Relaxed structures: GaP

In GaP at 4 GPa, every P atom was replaced by N or Sb. Each began in the structure of GaP, and the atoms and the lattice relaxed at 4 GPa within its symmetry.

GaSb (F-43m), at 4 GPa, relaxed in PBE (Quantum ESPRESSO):
{"group": "F-43m", "cell": {"a": 6.059}, "sites": [["Ga", "4a", 0, 0, 0], ["Sb", "4d", 0.25, 0.25, 0.75]]}
